Relaxed structures: TiTaC

Films of TiTaC with (11-20) faces were cut to different thicknesses. Each has the bulk's composition, and bare surfaces. The in-plane lattice was held at the bulk's, and all atoms relaxed.

The (11-20) surface of TiTaC (P3m1), 6.1 Å film, relaxed in PBEsol:
12
Lattice="4.8809 0 0 0 5.287 0 0 0 17.5786" pbc="T T F"
C 0.009 2.656 6.533
Ti 3.76 0.964 6.572
Ta 1.142 4.327 6.586
Ta 1.224 1.753 8.013
Ti 3.659 3.527 8.022
C 4.849 5.277 8.026
Ti 3.659 0.883 9.557
C 4.849 2.634 9.553
Ta 1.224 4.396 9.566
C 0.009 0.012 11.045
Ta 1.142 1.684 10.992
Ti 3.76 3.607 11.006

The (11-20) surface of TiTaC (P3m1), 7.6 Å film, relaxed in PBEsol:
15
Lattice="4.8809 0 0 0 5.287 0 0 0 19.1049" pbc="T T F"
Ti 3.758 0.969 6.577
C 0.012 2.653 6.558
Ta 1.14 4.331 6.591
Ta 1.253 1.754 8.005
Ti 3.637 3.527 8.013
C 4.843 5.285 8.013
Ti 3.707 0.879 9.552
C 4.857 2.628 9.552
Ta 1.198 4.394 9.552
Ta 1.253 1.754 11.1
Ti 3.637 3.527 11.092
C 4.843 5.285 11.092
Ti 3.758 0.969 12.528
C 0.012 2.653 12.547
Ta 1.14 4.331 12.514

The (11-20) surface of TiTaC (P3m1), 9.2 Å film, relaxed in PBEsol:
18
Lattice="4.8809 0 0 0 5.287 0 0 0 20.6311" pbc="T T F"
C 0.007 2.654 6.548
Ti 3.766 0.963 6.58
Ta 1.136 4.33 6.593
Ta 1.245 1.754 8.01
Ti 3.646 3.527 8.014
C 4.843 5.285 8.022
Ti 3.689 0.88 9.544
C 4.856 2.636 9.544
Ta 1.214 4.406 9.541
Ta 1.214 1.763 11.09
Ti 3.689 3.523 11.087
C 4.856 5.279 11.087
Ti 3.646 0.884 12.617
C 4.843 2.642 12.609
Ta 1.245 4.398 12.621
Ta 1.136 1.686 14.038
C 0.007 0.011 14.083
Ti 3.766 3.606 14.051

The (11-20) surface of TiTaC (P3m1), 9.2 Å film, relaxed in r2SCAN:
18
Lattice="4.9122 0 0 0 5.3256 0 0 0 20.6311" pbc="T T F"
C 0.01 2.672 6.531
Ti 3.79 0.973 6.554
Ta 1.131 4.351 6.56
Ta 1.254 1.768 7.994
Ti 3.663 3.556 8.005
C 4.88 5.323 7.999
Ti 3.715 0.887 9.546
C 4.895 2.656 9.54
Ta 1.223 4.441 9.542
Ta 1.223 1.778 11.089
Ti 3.715 3.55 11.085
C 4.895 5.319 11.092
Ti 3.663 0.893 12.626
C 4.88 2.66 12.632
Ta 1.254 4.431 12.637
C 0.01 0.009 14.1
Ta 1.131 1.688 14.071
Ti 3.79 3.636 14.077

The (11-20) surface of TiTaC (P3m1), 10.7 Å film, relaxed in PBEsol:
21
Lattice="4.8809 0 0 0 5.287 0 0 0 22.1573" pbc="T T F"
Ti 3.762 0.964 6.576
C 0.002 2.655 6.55
Ta 1.13 4.327 6.588
Ta 1.245 1.75 8.008
Ti 3.643 3.527 8.023
C 4.842 5.285 8.02
Ta 1.213 4.405 9.55
Ti 3.702 0.878 9.551
C 4.861 2.636 9.55
C 4.858 0.003 11.079
Ta 1.246 1.777 11.079
Ti 3.668 3.523 11.079
Ti 3.702 0.878 12.606
C 4.861 2.636 12.607
Ta 1.213 4.405 12.608
Ta 1.245 1.75 14.149
Ti 3.643 3.527 14.135
C 4.842 5.285 14.137
Ti 3.762 0.964 15.581
C 0.002 2.655 15.607
Ta 1.13 4.327 15.569

The (11-20) surface of TiTaC (P3m1), 10.7 Å film, relaxed in r2SCAN:
21
Lattice="4.9122 0 0 0 5.3256 0 0 0 22.1573" pbc="T T F"
Ti 3.787 0.976 6.543
C 0.005 2.673 6.531
Ta 1.125 4.349 6.551
Ta 1.255 1.763 7.988
Ti 3.659 3.558 8.009
C 4.877 5.323 7.992
Ti 3.728 0.885 9.547
C 4.9 2.656 9.541
Ta 1.219 4.437 9.543
C 4.895 0.003 11.079
Ta 1.257 1.791 11.079
Ti 3.687 3.548 11.079
Ti 3.728 0.885 12.61
C 4.9 2.656 12.616
Ta 1.219 4.437 12.614
Ti 3.659 3.558 14.148
Ta 1.255 1.763 14.169
C 4.877 5.323 14.165
Ti 3.787 0.976 15.614
C 0.005 2.673 15.626
Ta 1.125 4.349 15.606
